Cs3LuF6 (Fm-3m)

This crystal was built from Rb3ScF6 (Fm-3m) by replacing Rb by Cs, then replacing Sc by Lu.

How was it computed?
We optimised the atoms and lattice with plane-wave HSE06 in VASP, keeping the symmetry. We then ran MS2 (VASP) on the result. For comparison we relaxed it with r2SCAN (VASP) and the machine-learned potential PET-MAD-S 1.6.

Computing times, on virtual CPUs of a shared Intel Xeon server
Method | k-points | One run
HSE06 (VASP) | 3×3×3 | 5.9 min on 12 CPUs
r2SCAN (VASP) | 5×5×5 | 6.1 min on 2 CPUs
MS2 (VASP) | 5×5×5 | 13 min on 1 CPU
SCAN+rVV10 (VASP) | 5×5×5 | 2.9 min on 16 CPUs
PBE0 (VASP) | 3×3×3 | 3.5 min on 16 CPUs
HSE06+BSE (VASP) | 4×4×4 | 13 min on 16 CPUs
PET-MAD-S 1.6 | n/a | under 1 s on 1 CPU
One run is the wall time to compute the 10-atom cell from scratch, at fixed geometry with those k-points, plus any analysis of its bands, orbitals and charges, which differs between methods. Semilocal runs correct the energies, forces and stresses of HSE06 (VASP) for a coarse k-mesh, and a single run's time leaves them out. The time of a method with +BSE in its name includes its semilocal bands and screening, but not the run whose gap it borrows.

A machine-learned potential finds that this structure, once disturbed, distorts and gains at least 25 meV per atom. The HSE06 k-mesh is coarse, which can put its gap about 0.05 eV off.

What does the calculation predict?
Property | HSE06 | r2SCAN | PET-MAD-S 1.6 | MS2
Band gap (eV) | 7.57 | 5.63 | n/a | 5.37
Formation energy (eV/atom) | −3.401 | −3.535 | −3.550 | n/a
Volume per atom (Å³) | 24.46 | 23.93 | 23.45 | n/a
Harmonic-mean electron mass (m_e) | n/a | 0.468 | n/a | 0.477
Highest TO phonon at Γ (cm⁻¹) | n/a | n/a | 499 | n/a

In HSE06 the conduction edge is mainly Cs s and F s.

What is known of its stability?
At 0 K, PBEsol in the program VASP finds it unstable, with imaginary vibration at the zone centre (down to 85i cm⁻¹).

Where are the atoms?
The crystal is cubic (Fm-3m). Its primitive cell in POSCAR format:
Cs3LuF6
1.0
0 4.9638 4.9638
4.9638 0 4.9638
4.9638 4.9638 0
F Lu Cs
6 1 3
Direct
0.7158 0.2842 0.2842
0.2842 0.7158 0.7158
0.2842 0.7158 0.2842
0.7158 0.2842 0.7158
0.2842 0.2842 0.7158
0.7158 0.7158 0.2842
0.5 0.5 0.5
0 0 0
0.25 0.25 0.25
0.75 0.75 0.75

Lu has 6 F at 2.14 Å.